Crystal record: Co3Tc (Pm-3m)

This crystal was derived from Tc (Fm-3m) by replacing 75% of the Tc by Co in an ordered pattern.

VASP relaxed the cell in PBE, with PBE PAW potentials (Co, Tc_pv), a 500 eV cutoff, Gaussian smearing of 0.1 eV. A copy was also relaxed with the machine-learned potential MACE-MPA-0 and WC (Quantum ESPRESSO).

Computing times, on virtual CPUs of a shared server
Method | k-points | One run
PBE (VASP) | 9×9×9 | not given
WC (Quantum ESPRESSO) | 9×9×9 | 1.9 min on 2 CPUs
MACE-MPA-0 | n/a | under 1 s on 1 CPU
One run is the wall time to compute the 4-atom cell from scratch, at fixed geometry with those k-points, plus any analysis of its bands, orbitals and charges, which differs between methods.

The plasma energy is the unscreened one, from the bands' slopes on the Fermi surface, which was sampled on a fine grid of its own, and not on the k-mesh. It is not the plasmon's energy, which is shifted by transitions between bands. Among metals that have been measured, Drude fits to optical data mostly come within 10% of such values for simple and noble metals. They are up to about 40% lower for transition metals and their compounds, and lower still for strongly correlated ones. Bulk Co3Tc was computed with parallel spins. At its relaxed geometry under PBE, the lower of two antiparallel starts ends within 15 meV per magnetic atom, so the true order is left open.

Formation energy (eV/atom): PBE gives 0.104, MACE-MPA-0 gives 0.117, WC gives 0.113
Spin moment per atom (μB): PBE gives 0.45, WC gives 0.31
Volume per atom (Å³): PBE gives 11.34, MACE-MPA-0 gives 11.56, WC gives 10.97
Drude plasma energy (mean over directions), in eV: PBE gives 5.48

It has no band gap in PBE, and the states at the Fermi level are mainly Co d and Tc d.

At 0 K, PBE finds no imaginary vibration at the zone centre. In PBE it is unstable against its elements.

The crystal is cubic (Pm-3m). Its primitive cell in POSCAR format:
Co3Tc
1.0
0 0 -3.5668
0 -3.5668 0
-3.5668 0 0
Co Tc
3 1
Direct
0 0 0
0 0.5 0.5
0.5 0.5 0
0.5 0 0.5